Relaxed structures: GeS2

In GeS2, a fraction x of the Ge atoms was replaced by Sn. Every composition used one cell of 12 atoms with 4 of these sites, and the atoms and the lattice relaxed.

SnGe3S8 (C2), relaxed in PBEsol (our DFT code):
{"group": "C2", "cell": {"a": 8.021, "b": 9.146, "c": 8.038, "beta": 90.0}, "sites": [["Ge", "2b", 0, 0.9943, 0.5], ["Ge", "4c", 0.242, 0.2499, 0.2586], ["S", "4c", 0.0069, 0.3776, 0.2633], ["S", "4c", 0.0143, 0.8693, 0.7386], ["S", "4c", 0.239, 0.1367, 0.0139], ["S", "4c", 0.2407, 0.1169, 0.4916], ["Sn", "2a", 0, 0.5049, 0]]}

SnGe3S8 (C2), relaxed in LDA (CP2K) (doubtful: it relaxed to a cell whose proportions differ from the given one's by over 8%):
{"group": "C2", "cell": {"a": 7.621, "b": 9.353, "c": 7.634, "beta": 90.01}, "sites": [["Ge", "2b", 0, 0.9952, 0.5], ["Ge", "4c", 0.2423, 0.2499, 0.2587], ["S", "4c", 0.0001, 0.3762, 0.7294], ["S", "4c", 0.0076, 0.8706, 0.7461], ["S", "4c", 0.2315, 0.1356, 0.0071], ["S", "4c", 0.248, 0.1179, 0.4986], ["Sn", "2a", 0, 0.5043, 0]]}

SnGeS4 (I-4), relaxed in r2SCAN (our DFT code):
{"group": "I-4", "cell": {"a": 5.819, "c": 9.398}, "sites": [["Ge", "2a", 0, 0, 0], ["S", "8g", 0.2277, 0.7645, 0.1214], ["Sn", "2d", 0, 0.5, 0.75]]}

SnGeS4 (I-4), relaxed in LDA (CP2K) (doubtful: it relaxed to a cell whose proportions differ from the given one's by over 8%):
{"group": "I-4", "cell": {"a": 5.402, "c": 9.651}, "sites": [["Ge", "2b", 0, 0, 0.5], ["S", "8g", 0.2256, 0.2611, 0.3785], ["Sn", "2d", 0, 0.5, 0.75]]}

Sn3GeS8 (C2), relaxed in PBEsol (our DFT code):
{"group": "C2", "cell": {"a": 8.161, "b": 9.603, "c": 8.184, "beta": 90.01}, "sites": [["Ge", "2b", 0, 0.5055, 0.5], ["S", "4c", 0.0028, 0.6269, 0.2679], ["S", "4c", 0.008, 0.1193, 0.7443], ["S", "4c", 0.2341, 0.3865, 0.5085], ["S", "4c", 0.2463, 0.3667, 0.999], ["Sn", "2a", 0, 0.9952, 0], ["Sn", "4c", 0.2436, 0.2502, 0.2599]]}

Sn3GeS8 (C2), relaxed in LDA (CP2K) (doubtful: it relaxed to a cell whose proportions differ from the given one's by over 8%):
{"group": "C2", "cell": {"a": 7.643, "b": 9.973, "c": 7.651, "beta": 90.01}, "sites": [["Ge", "2b", 0, 0.5042, 0.5], ["S", "4c", 0.0125, 0.625, 0.2585], ["S", "4c", 0.0179, 0.1212, 0.735], ["S", "4c", 0.2374, 0.3678, 0.9885], ["S", "4c", 0.2432, 0.3857, 0.5182], ["Sn", "2a", 0, 0.9963, 0], ["Sn", "4c", 0.2443, 0.2501, 0.2599]]}
